Relaxed structures from a DFT study of interstitial Mg in BeO (P63mc)

They can include metastable forms and reference structures, such as a clean host or a free molecule. Learned potentials proposed many of the starting structures, and made any amorphous part.

A periodic cell (Be52MgO52, charge -2), relaxed in DD-RSH-CAM:
105
Lattice="6.7271 6.991 0 -2.6908 9.3213 0 4.0363 2.3303 8.741" pbc="T T T"
Be 2.558 6.236 0.016
Be 1.398 8.559 0.012
Be 3.704 13.535 0.042
Be -1.333 8.672 0.064
Be 0.068 1.001 0.213
Be 4.759 5.488 0.688
O 4.034 4.002 1.647
O 4.042 8.627 1.65
O 4.061 13.074 1.636
O 1.344 3.899 1.668
O -0.017 6.231 1.669
O 2.548 6.234 1.701
O 1.459 8.579 1.673
O -0.97 8.691 1.731
O 2.696 10.911 1.651
O 5.42 10.859 1.666
O 0.07 10.968 1.659
O 6.753 8.538 1.766
O 4.911 6.373 1.955
Mg 4.015 14.983 1.986
Be 5.38 12.416 2.15
Be 2.691 3.155 2.187
Be 1.267 5.444 2.199
Be 0.132 7.782 2.214
Be 2.733 7.799 2.193
Be 1.383 10.124 2.18
Be 4.059 10.146 2.165
Be 6.739 10.092 2.185
Be -1.234 10.151 2.233
Be 2.725 12.456 2.174
Be 5.305 7.849 2.264
Be 3.784 5.508 2.448
O 2.705 3.124 3.847
O 2.727 7.772 3.846
O 1.37 10.114 3.836
O 4.059 10.124 3.822
O 5.388 12.445 3.841
O 2.697 12.475 3.82
O 1.335 5.442 3.861
O 0.036 7.758 3.862
O 5.386 7.818 3.914
O 8.105 7.796 3.881
O 6.745 10.119 3.858
O 3.969 5.429 3.994
O 4.039 14.811 3.96
Be 2.738 10.919 4.331
Be 1.35 3.895 4.388
Be 4.042 3.881 4.431
Be 5.379 6.244 4.441
Be 1.372 8.53 4.35
Be 4.044 8.581 4.411
Be 6.742 8.573 4.402
Be 0.02 10.887 4.391
Be 5.398 10.899 4.376
Be 4.058 13.249 4.37
Be 6.725 13.208 4.383
Be 5.403 15.553 4.404
Be 2.656 6.235 4.463
O 1.362 8.493 5.937
O 2.776 10.928 5.916
O 4.067 3.876 6.039
O 4.039 8.574 6.033
O 6.735 8.566 6.042
O 5.416 10.892 6.022
O 8.088 10.88 6.019
O 4.082 13.227 6.004
O 6.741 13.202 6.021
O 5.404 15.559 6.049
O 6.756 17.852 6.025
O 2.682 6.213 6.057
O 5.381 6.24 6.066
Be 1.472 10.052 6.379
Be 2.748 12.451 6.544
Be 4.037 14.769 6.544
Be 6.753 14.761 6.534
Be 2.718 3.109 6.565
Be 4.04 5.431 6.641
Be 2.7 7.772 6.629
Be 5.364 7.788 6.595
Be 8.067 7.786 6.605
Be 4.058 10.123 6.599
Be 6.746 10.11 6.577
Be 5.408 12.438 6.563
Be 8.09 12.431 6.585
O 1.782 9.923 7.839
O 9.422 10.072 8.135
O 2.862 12.484 8.132
O 6.708 5.421 8.194
O 4.057 5.475 8.21
O 2.774 7.7 8.191
O 7.799 7.702 8.228
O 5.334 7.779 8.22
O 4.17 10.109 8.218
O 6.762 10.106 8.22
O 5.441 12.444 8.212
O 8.091 12.426 8.21
O 6.68 14.743 8.158
Be 7.53 17.881 8.541
Be 5.315 15.461 8.642
Be 5.333 6.204 8.726
Be 3.987 8.558 8.723
Be 8.138 10.858 8.726
Be 4.09 13.226 8.726
Be 6.776 13.22 8.733
Be 9.481 13.212 8.721

A periodic cell (Be52MgO52, charge -3, atomic moments summing to 0.6 μB), relaxed in DD-RSH-CAM:
105
Lattice="6.7271 6.991 0 -2.6908 9.3213 0 4.0363 2.3303 8.741" pbc="T T T"
Be 0.02 1.568 0.017
Be 2.73 6.196 0.009
Be 4.078 8.538 0.024
Be 4.05 13.206 0.027
Be 1.425 8.512 0.068
Be 2.801 10.857 0.07
O 1.38 3.901 1.607
O 4.026 3.9 1.582
O 0.077 6.244 1.583
O 5.377 6.247 1.613
O -1.292 8.573 1.61
O 6.743 8.553 1.64
O 5.434 10.863 1.595
O 2.736 6.219 1.654
O 1.388 8.515 1.69
O 4.061 8.563 1.658
O 2.757 10.872 1.662
O 4.063 13.229 1.726
O 0.042 10.89 1.766
Be 2.596 12.381 2.142
Be 5.534 12.386 2.106
Be 4.067 14.896 2.116
Be 2.7 3.072 2.177
Be 1.401 5.435 2.176
Be 4.063 5.436 2.175
Be 0.039 7.775 2.182
Be 2.726 7.783 2.216
Be 5.401 7.814 2.195
Be 1.337 10.113 2.246
Be 4.08 10.126 2.223
Be 6.776 10.102 2.219
Be -1.269 10.152 2.176
O 5.718 12.358 3.628
O 2.425 12.359 3.68
O 4.059 15.078 3.687
O 2.672 3.134 3.834
O 1.461 5.453 3.822
O 4.081 5.47 3.822
O 0.013 7.744 3.828
O 8.1 7.802 3.837
O 5.369 7.861 3.821
O 1.269 10.02 3.835
O 4.064 10.124 3.818
O 6.866 10.05 3.783
O 2.722 7.788 3.852
Mg 4.057 13.257 4
Be 6.762 8.603 4.343
Be 0.035 10.875 4.331
Be 5.417 15.61 4.331
Be 1.35 3.865 4.351
Be 3.982 3.883 4.375
Be 2.753 6.243 4.367
Be 5.392 6.331 4.367
Be 1.35 8.572 4.369
Be 4.05 8.644 4.39
Be 6.836 13.176 4.359
Be 3.031 11.165 4.586
Be 5.089 11.23 4.626
O 3.263 13.711 5.753
Be 4.198 12.57 5.928
O 3.814 3.877 6.031
O 2.761 6.259 6.017
O 5.311 6.477 5.996
O 1.321 8.52 6.038
O 6.77 8.539 6.018
O 9.364 8.519 6.038
O 4.011 8.676 6.038
O 8.088 10.869 6.035
O 6.942 13.182 6.036
O 5.389 15.525 5.976
O 2.479 10.839 6.09
O 5.591 10.768 6.125
Be 4.091 5.466 6.504
Be 6.629 5.562 6.461
Be 8.064 7.737 6.529
Be 2.714 7.829 6.543
Be 5.357 7.916 6.544
Be 6.73 14.697 6.541
Be 1.257 10.049 6.557
Be 6.83 10.036 6.576
Be 9.346 10.065 6.563
Be 4.046 10.352 6.588
Be 2.441 12.434 6.587
Be 8.207 12.418 6.554
Be 5.745 12.3 6.738
Be 4.197 13.023 7.951
O 6.747 5.432 8.095
O 4.088 5.445 8.175
O 8.084 7.735 8.192
O 2.719 7.793 8.216
O 5.413 7.8 8.202
O 4.07 10.149 8.231
O 9.42 10.081 8.223
O 2.616 12.427 8.21
O 8.178 12.416 8.212
O 6.761 14.734 8.222
O 8.058 17.062 8.245
O 6.805 10.051 8.251
O 5.63 12.334 8.358
Be 5.433 6.191 8.705
Be 9.414 8.536 8.73
Be 4.082 8.586 8.708
Be 2.71 10.907 8.725
Be 9.488 13.203 8.721
Be 5.373 15.488 8.695

A periodic cell (Be52MgO52, charge -4), relaxed in HSE06:
105
Lattice="6.7271 6.991 0 -2.6908 9.3213 0 4.0363 2.3303 8.741" pbc="T T T"
Be 2.72 6.211 0.013
Be -1.336 8.526 0.02
Be 1.395 8.542 0.029
Be 4.056 8.544 0.035
Be 2.73 10.842 0.03
Be 4.041 13.175 0.028
Be -0.019 1.552 0.06
O 1.385 3.901 1.608
O 4.025 3.904 1.576
O 0.088 6.24 1.583
O 5.367 6.254 1.604
O -1.255 8.563 1.605
O 2.732 10.854 1.632
O 5.427 10.851 1.603
O 2.745 6.23 1.658
O 1.397 8.529 1.667
O 6.74 8.549 1.675
O 4.054 8.572 1.671
O 4.07 13.205 1.706
O 0.044 10.9 1.77
Be 2.584 12.366 2.119
Be 5.555 12.369 2.088
Be 4.077 14.937 2.07
Be 2.704 3.081 2.19
Be 1.417 5.432 2.175
Be 4.076 5.44 2.197
Be 0.057 7.776 2.176
Be 2.732 7.79 2.222
Be 1.333 10.115 2.248
Be 4.068 10.134 2.241
Be 6.782 10.098 2.238
Be -1.265 10.156 2.187
Be 5.4 7.812 2.262
O 5.749 12.346 3.612
O 4.132 15.153 3.572
O 2.438 12.355 3.651
O 4.085 5.441 3.822
O 1.483 5.455 3.813
O 0.046 7.742 3.812
O 8.12 7.83 3.849
O 5.384 7.919 3.832
O 1.28 10.023 3.843
O 6.884 10.072 3.8
O 4.053 10.181 3.849
O 2.705 3.141 3.86
O 2.741 7.792 3.86
Mg 4.113 13.289 3.863
Be 6.738 8.607 4.344
Be 0.048 10.886 4.343
Be 6.864 13.181 4.342
Be 5.447 15.628 4.299
Be 1.373 3.874 4.356
Be 4.036 3.889 4.405
Be 2.791 6.236 4.383
Be 1.378 8.568 4.37
Be 4.09 8.653 4.4
Be 5.491 6.01 4.62
Be 3.014 11.225 4.635
Be 5.059 11.306 4.652
O 3.343 14.072 5.397
Be 4 12.755 5.875
O 2.716 6.222 6.032
O 1.338 8.484 6.037
O 6.752 8.565 6.03
O 8.102 10.866 6.036
O 6.95 13.174 5.999
O 5.478 15.568 5.961
O 3.936 3.844 6.076
O 5.088 6.567 6.057
O 9.383 8.53 6.052
O 3.997 8.719 6.053
O 2.482 10.72 6.119
O 5.521 10.839 6.129
Be 4.101 5.47 6.545
Be 2.735 7.795 6.537
Be 8.049 7.757 6.528
Be 4.358 14.516 6.455
Be 6.755 14.691 6.521
Be 2.662 3.085 6.572
Be 5.338 7.928 6.558
Be 1.237 9.992 6.574
Be 6.793 10.079 6.565
Be 4.009 10.269 6.586
Be 8.187 12.401 6.558
Be 5.638 12.457 6.601
Be 2.464 12.22 6.719
Be 4.036 13.033 7.918
O 6.739 5.426 8.099
O 4.064 5.421 8.214
O 8.069 7.743 8.187
O 2.719 7.771 8.221
O 5.412 7.817 8.224
O 4.057 10.132 8.23
O 6.781 10.075 8.244
O 9.395 10.083 8.232
O 8.133 12.413 8.213
O 6.748 14.724 8.21
O 2.544 12.352 8.325
O 5.523 12.363 8.262
O 8.037 17.031 8.261
Be 5.43 6.195 8.668
Be 9.393 8.534 8.734
Be 4.083 8.576 8.712
Be 9.467 13.183 8.728
Be 5.353 15.488 8.692

A periodic cell (Be52MgO52, charge -4), relaxed in DD-RSH-CAM:
105
Lattice="6.7271 6.991 0 -2.6908 9.3213 0 4.0363 2.3303 8.741" pbc="T T T"
Be 2.72 6.211 0.009
Be -1.34 8.526 0.023
Be 1.397 8.541 0.029
Be 4.055 8.543 0.034
Be 2.728 10.841 0.031
Be 4.041 13.176 0.031
Be -0.018 1.549 0.06
O 1.386 3.901 1.607
O 4.029 3.903 1.578
O 0.087 6.237 1.585
O 5.37 6.253 1.602
O -1.255 8.559 1.603
O 2.728 10.856 1.632
O 5.425 10.853 1.603
O 2.744 6.229 1.656
O 1.391 8.528 1.666
O 4.051 8.576 1.671
O 6.739 8.554 1.673
O 4.071 13.205 1.713
O 0.04 10.898 1.778
Be 2.58 12.364 2.124
Be 5.558 12.366 2.095
Be 4.077 14.943 2.076
Be 2.705 3.079 2.187
Be 1.42 5.43 2.173
Be 4.077 5.443 2.197
Be 0.055 7.773 2.177
Be 2.731 7.791 2.22
Be 1.325 10.113 2.25
Be 4.064 10.137 2.243
Be 6.784 10.099 2.236
Be -1.268 10.158 2.187
Be 5.399 7.821 2.261
O 5.748 12.345 3.618
O 4.134 15.151 3.572
O 2.438 12.355 3.655
O 4.084 5.436 3.826
O 1.485 5.453 3.812
O 0.046 7.74 3.813
O 8.121 7.83 3.846
O 5.384 7.942 3.825
O 1.267 10.014 3.837
O 6.9 10.067 3.792
O 2.703 3.139 3.856
O 2.741 7.793 3.857
O 4.05 10.189 3.852
Mg 4.114 13.29 3.861
Be 6.741 8.61 4.339
Be 0.045 10.883 4.339
Be 6.867 13.178 4.337
Be 5.442 15.633 4.297
Be 1.378 3.869 4.353
Be 4.028 3.881 4.4
Be 2.79 6.235 4.38
Be 1.375 8.567 4.366
Be 4.093 8.659 4.396
Be 5.491 5.986 4.632
Be 3.022 11.236 4.641
Be 5.057 11.313 4.658
O 3.357 14.077 5.395
Be 4.001 12.769 5.878
O 2.713 6.221 6.031
O 1.34 8.487 6.035
O 6.754 8.566 6.029
O 8.105 10.864 6.038
O 6.952 13.172 5.998
O 5.478 15.566 5.96
O 3.939 3.844 6.076
O 5.079 6.567 6.055
O 9.383 8.527 6.053
O 3.999 8.714 6.054
O 2.489 10.721 6.122
O 5.518 10.837 6.129
Be 4.091 5.477 6.548
Be 2.732 7.796 6.538
Be 8.053 7.756 6.528
Be 4.352 14.532 6.453
Be 6.761 14.693 6.52
Be 2.666 3.085 6.568
Be 5.337 7.922 6.554
Be 1.243 9.996 6.57
Be 6.79 10.079 6.561
Be 4.01 10.25 6.595
Be 8.185 12.402 6.555
Be 5.643 12.457 6.603
Be 2.466 12.22 6.724
Be 4.037 13.035 7.91
O 6.742 5.429 8.099
O 4.063 5.422 8.213
O 8.069 7.742 8.192
O 2.719 7.773 8.22
O 5.412 7.814 8.224
O 4.056 10.13 8.234
O 6.779 10.076 8.242
O 9.392 10.086 8.23
O 8.134 12.414 8.215
O 6.75 14.723 8.212
O 2.54 12.347 8.327
O 5.525 12.36 8.261
O 8.035 17.028 8.26
Be 5.432 6.192 8.668
Be 9.393 8.537 8.734
Be 4.085 8.573 8.716
Be 9.467 13.185 8.731
Be 5.356 15.487 8.694

A periodic cell (Be52MgO52, charge -4), relaxed in r2SCAN with forces of up to 0.14 eV/Å left:
105
Lattice="6.7271 6.991 0 -2.6908 9.3213 0 4.0363 2.3303 8.741" pbc="T T T"
Be 2.722 6.207 0.011
Be -1.336 8.528 0.02
Be 1.397 8.537 0.033
Be 4.055 8.544 0.037
Be 2.73 10.84 0.032
Be 4.042 13.173 0.032
Be -0.018 1.551 0.06
O 1.382 3.901 1.611
O 4.027 3.912 1.575
O 0.088 6.239 1.583
O 5.362 6.256 1.601
O -1.251 8.56 1.605
O 5.422 10.849 1.6
O 2.736 10.857 1.634
O 2.745 6.229 1.657
O 1.397 8.527 1.67
O 4.056 8.576 1.674
O 6.738 8.554 1.675
O 4.072 13.207 1.714
O 0.045 10.899 1.76
Be 2.583 12.368 2.119
Be 5.556 12.365 2.087
Be 4.074 14.944 2.069
Be 2.706 3.082 2.178
Be 1.418 5.432 2.175
Be 4.077 5.445 2.201
Be 0.057 7.773 2.178
Be 2.736 7.789 2.224
Be 1.336 10.116 2.242
Be 4.067 10.136 2.248
Be 6.776 10.102 2.241
Be -1.266 10.158 2.179
Be 5.4 7.812 2.265
O 5.746 12.349 3.613
O 4.132 15.154 3.57
O 2.441 12.355 3.651
O 4.084 5.441 3.824
O 1.485 5.457 3.812
O 0.044 7.749 3.814
O 8.13 7.839 3.843
O 5.381 7.927 3.832
O 1.282 10.027 3.838
O 6.873 10.075 3.802
O 2.697 3.142 3.85
O 2.743 7.794 3.86
O 4.054 10.187 3.854
Mg 4.113 13.291 3.852
Be 6.737 8.606 4.344
Be 0.056 10.892 4.346
Be 6.864 13.183 4.34
Be 5.441 15.637 4.301
Be 1.365 3.875 4.354
Be 4.029 3.885 4.397
Be 2.792 6.239 4.382
Be 1.381 8.573 4.371
Be 4.091 8.657 4.404
Be 5.492 6.007 4.62
Be 3.014 11.231 4.644
Be 5.062 11.316 4.665
O 3.348 14.072 5.389
Be 4.003 12.754 5.873
O 2.712 6.22 6.03
O 1.338 8.483 6.038
O 6.755 8.562 6.03
O 8.103 10.865 6.035
O 6.945 13.172 5.999
O 5.478 15.562 5.963
O 3.935 3.847 6.068
O 5.089 6.564 6.055
O 9.378 8.526 6.053
O 3.998 8.717 6.056
O 2.482 10.713 6.121
O 5.521 10.828 6.135
Be 4.099 5.471 6.547
Be 2.735 7.794 6.535
Be 8.048 7.75 6.527
Be 4.355 14.513 6.456
Be 6.757 14.688 6.523
Be 2.664 3.084 6.569
Be 5.343 7.924 6.558
Be 1.235 9.992 6.576
Be 6.796 10.075 6.565
Be 4.007 10.26 6.59
Be 8.183 12.4 6.556
Be 5.628 12.458 6.599
Be 2.471 12.223 6.711
Be 4.038 13.033 7.908
O 6.738 5.427 8.106
O 4.063 5.42 8.214
O 8.07 7.737 8.187
O 2.719 7.772 8.218
O 5.414 7.811 8.227
O 4.058 10.129 8.233
O 6.782 10.072 8.247
O 9.393 10.086 8.231
O 8.133 12.411 8.213
O 6.75 14.723 8.213
O 2.543 12.352 8.322
O 5.523 12.358 8.27
O 8.036 17.027 8.267
Be 5.43 6.189 8.67
Be 9.392 8.536 8.732
Be 4.085 8.572 8.712
Be 9.465 13.184 8.726
Be 5.354 15.484 8.693

A periodic cell (Be52MgO52, charge -3, net moment 1 μB), relaxed in r2SCAN:
105
Lattice="6.7271 6.991 0 -2.6908 9.3213 0 4.0363 2.3303 8.741" pbc="T T T"
Be 1.372 3.903 -0.001
Be -0.002 6.24 0.029
Be 1.375 8.579 0.017
Be 4.033 8.593 0.002
Be 2.668 10.904 0.046
Be 5.378 10.883 0.022
Be 1.292 13.224 -0.001
Be 2.688 6.244 0.066
O 5.147 6.472 1.419
O -1.084 8.73 1.514
O 4.081 12.917 1.478
O 4.022 3.948 1.629
O 2.572 6.311 1.635
O 1.388 8.585 1.637
O 4.021 8.626 1.637
O 6.752 8.554 1.637
O 2.681 10.812 1.619
O 5.417 10.827 1.648
O 1.336 3.919 1.674
O -0.031 6.24 1.654
O 0.041 10.958 1.665
Mg 4.06 14.792 1.784
Be 2.739 3.186 2.185
Be 1.358 5.48 2.176
Be 0.073 7.808 2.197
Be 2.701 7.786 2.173
Be 5.332 7.838 2.171
Be 1.38 10.149 2.171
Be 6.756 10.098 2.185
Be -1.268 10.17 2.157
Be 3.997 10.15 2.175
Be 5.392 12.379 2.194
Be 4.484 5.373 2.433
Be 2.74 12.878 2.383
O 4.855 14.315 3.53
Be 3.396 14.575 3.727
O 2.735 3.151 3.849
O 1.298 5.445 3.833
O 0.241 7.801 3.837
O 8.116 7.772 3.8
O 5.308 7.93 3.842
O 6.789 10.04 3.836
O 5.473 12.194 3.843
O 3.819 5.582 3.934
O 2.709 7.839 3.857
O 1.347 10.112 3.851
O 4.029 10.102 3.854
O 2.723 12.255 3.893
Be 1.38 3.898 4.341
Be 6.737 8.496 4.35
Be 6.694 13.209 4.321
Be 5.516 15.5 4.271
Be 4.222 4.042 4.389
Be 2.555 6.29 4.38
Be 1.413 8.603 4.397
Be 4.007 8.614 4.382
Be 2.684 10.818 4.389
Be 5.433 10.757 4.384
Be 0.029 10.924 4.35
Be 4.151 12.987 4.392
Be 5.107 6.456 4.546
Be 3.804 14.798 5.756
O 5.355 15.542 5.913
O 4.055 3.945 6.034
O 2.602 6.262 6.049
O 4.004 8.604 6.04
O 6.713 8.553 6.013
O 9.413 8.57 6.024
O 5.4 10.852 6.039
O 8.067 10.904 6
O 4.073 13.132 6.022
O 6.694 13.217 5.996
O 1.328 8.589 6.063
O 2.676 10.875 6.069
O 5.19 6.377 6.176
Be 2.7 3.16 6.503
Be 8.028 7.736 6.513
Be 2.704 12.471 6.541
Be 6.647 14.765 6.522
Be 3.965 5.492 6.609
Be 2.674 7.798 6.561
Be 5.35 7.85 6.641
Be 1.332 10.125 6.592
Be 4.04 10.123 6.565
Be 6.746 10.101 6.556
Be 5.385 12.438 6.577
Be 8.028 12.463 6.553
O 8.035 7.781 8.134
O 9.416 10.18 8.123
O 6.682 14.765 8.146
O 4.01 5.456 8.238
O 2.72 7.77 8.172
O 4.071 10.116 8.187
O 6.749 10.132 8.193
O 5.377 12.445 8.204
O 2.695 12.49 8.169
O 8.058 12.467 8.193
O 6.707 5.48 8.309
O 5.372 7.828 8.251
O 8.075 17.118 8.282
Be 9.299 8.643 8.638
Be 4.038 3.913 8.73
Be 2.799 10.973 8.681
Be 4.049 13.303 8.73
Be 8.054 15.425 8.677
